Relaxed structures: PdAg

In PdAg, every Pd atom was replaced by Zn or Pt. Each began in the structure of PdAg, and the atoms and the lattice relaxed within its symmetry.

PdAg (Fd-3m), relaxed in r2SCAN (our DFT code):
{"group": "Fd-3m", "origin": 2, "cell": {"a": 7.992}, "sites": [["Ag", "16d", 0, 0, 0.5], ["Pd", "16c", 0, 0, 0]]}

PdAg (Fd-3m), relaxed in PBEsol (our DFT code):
{"group": "Fd-3m", "origin": 2, "cell": {"a": 7.911}, "sites": [["Ag", "16d", 0, 0, 0.5], ["Pd", "16c", 0, 0, 0]]}

PdAg (Fd-3m), relaxed in vdW-DF3-opt2 (Quantum ESPRESSO):
{"group": "Fd-3m", "origin": 2, "cell": {"a": 7.989}, "sites": [["Ag", "16d", 0, 0, 0.5], ["Pd", "16c", 0, 0, 0]]}

PdAg (Fd-3m), relaxed in HSE06 (our DFT code):
{"group": "Fd-3m", "origin": 2, "cell": {"a": 8.023}, "sites": [["Ag", "16d", 0, 0, 0.5], ["Pd", "16c", 0, 0, 0]]}

ZnAg (Fd-3m), relaxed in r2SCAN (our DFT code):
{"group": "Fd-3m", "origin": 2, "cell": {"a": 7.96}, "sites": [["Ag", "16d", 0, 0, 0.5], ["Zn", "16c", 0, 0, 0]]}

ZnAg (Fd-3m), relaxed in PBEsol (our DFT code):
{"group": "Fd-3m", "origin": 2, "cell": {"a": 7.897}, "sites": [["Ag", "16d", 0, 0, 0.5], ["Zn", "16c", 0, 0, 0]]}

ZnAg (Fd-3m), relaxed in vdW-DF3-opt2 (Quantum ESPRESSO):
{"group": "Fd-3m", "origin": 2, "cell": {"a": 7.97}, "sites": [["Ag", "16d", 0, 0, 0.5], ["Zn", "16c", 0, 0, 0]]}

ZnAg (Fd-3m), relaxed in HSE06 (our DFT code):
{"group": "Fd-3m", "origin": 2, "cell": {"a": 8.046}, "sites": [["Ag", "16d", 0, 0, 0.5], ["Zn", "16c", 0, 0, 0]]}

PtAg (Fd-3m), relaxed in r2SCAN (our DFT code):
{"group": "Fd-3m", "origin": 2, "cell": {"a": 7.998}, "sites": [["Ag", "16d", 0, 0, 0.5], ["Pt", "16c", 0, 0, 0]]}

PtAg (Fd-3m), relaxed in PBEsol (our DFT code):
{"group": "Fd-3m", "origin": 2, "cell": {"a": 7.931}, "sites": [["Ag", "16d", 0, 0, 0.5], ["Pt", "16c", 0, 0, 0]]}

PtAg (Fd-3m), relaxed in vdW-DF3-opt2 (Quantum ESPRESSO):
{"group": "Fd-3m", "origin": 2, "cell": {"a": 7.997}, "sites": [["Ag", "16d", 0, 0, 0.5], ["Pt", "16c", 0, 0, 0]]}

PtAg (Fd-3m), relaxed in HSE06 (our DFT code):
{"group": "Fd-3m", "origin": 2, "cell": {"a": 8.003}, "sites": [["Ag", "16d", 0, 0, 0.5], ["Pt", "16c", 0, 0, 0]]}
